In4Ga2N3As3 (Cm)

This crystal was modelled from In4Ga2P3As3 (Cm; itself made from In2GaAs3 by substitution) by replacing P by N.

VASP relaxed the cell in PBE, with PBE PAW potentials (N, Ga_d, As, In_d), a 520 eV cutoff, Gaussian smearing of 0.1 eV. A copy was also relaxed with the machine-learned potential PET-OMAD-S.

Computing times, on virtual CPUs of a shared server
Method | k-points | One run
PBE (VASP) | 8×4×8 | 3.6 min on 8 CPUs
revTPSS (VASP) | 8×4×8 | 4.1 min on 16 CPUs
PET-OMAD-S | n/a | under 1 s on 1 CPU
One run is the wall time to compute the 12-atom cell from scratch, at fixed geometry with those k-points, plus any analysis of its bands, orbitals and charges, which differs between methods.

The density of states is a broadened average over interpolated bands, and can be 20% or more from the value at the Fermi level itself.

The crystal is monoclinic (Cm). Its primitive cell in fractional coordinates:
a, b, c = 3.862, 7.742, 8.612 Å; α, β, γ = 103.15°, 102.96°, 90°
N 0.2531 0.8907 0.5062
N 0.2601 0.3663 0.5201
N 0.9144 0.2083 0.8287
Ga 0.9857 0.0346 0.9714
Ga 0.9896 0.4533 0.9792
As 0.9188 0.7089 0.8376
As 0.5822 0.5287 0.1644
As 0.5742 0.0479 0.1484
In 0.6803 0.8497 0.3606
In 0.3142 0.6603 0.6285
In 0.6905 0.3339 0.3811
In 0.3369 0.1676 0.6738

Method | Formation energy (eV/atom) | Volume per atom (Å³) | Bulk modulus (GPa) | Density of states within 0.4 eV of E_F (states/eV per atom)
PBE | 0.025 | 20.34 | n/a | 0.14
PET-OMAD-S | −0.025 | 19.51 | 86 | n/a

It has no band gap in PBE.

At 0 K, PET-OMAD-S finds no imaginary vibration in a supercell of 24 atoms. In PBE it is unstable against its elements.